Relaxed structures: TiNbCN

The amount of B in TiNbCN was varied, by putting it in place of one C atom in cells of 36 and 16 atoms. In each cell the atoms and the lattice relaxed.

B substituting for C in TiNbCN (P3m1), 11.1% B, relaxed in PBEsol (Quantum ESPRESSO):
{"group": "R3m", "cell": {"a": 8.912, "c": 16.606}, "sites": [["B", "3a", 0, 0, 0.8858], ["C", "3a", 0, 0, 0.2213], ["C", "3a", 0, 0, 0.5535], ["C", "18c", 0.0016, 0.3339, 0.2208], ["N", "3a", 0, 0, 0.0577], ["N", "3a", 0, 0, 0.3904], ["N", "3a", 0, 0, 0.7239], ["N", "18c", 0.0008, 0.3341, 0.0573], ["Nb", "9b", 0.2208, 0.4416, 0.6391], ["Nb", "9b", 0.2212, 0.1106, 0.6382], ["Nb", "9b", 0.2219, 0.4438, 0.9721], ["Ti", "9b", 0.2186, 0.4372, 0.4709], ["Ti", "9b", 0.2215, 0.1107, 0.1396], ["Ti", "9b", 0.2217, 0.1108, 0.4729]]}

B substituting for C in TiNbCN (P3m1), 25% B, relaxed in PBEsol (Quantum ESPRESSO):
{"group": "P3m1", "cell": {"a": 5.963, "c": 5.544}, "sites": [["B", "1b", "1/3", "2/3", 0.0101], ["C", "3d", 0.3333, 0.1666, 0.0027], ["N", "1b", "1/3", "2/3", 0.4948], ["N", "3d", 0.3317, 0.1658, 0.4942], ["Nb", "1a", 0, 0, 0.7487], ["Nb", "3d", 0.5006, 0.0011, 0.7503], ["Ti", "1a", 0, 0, 0.244], ["Ti", "3d", 0.5037, 0.0073, 0.2536]]}
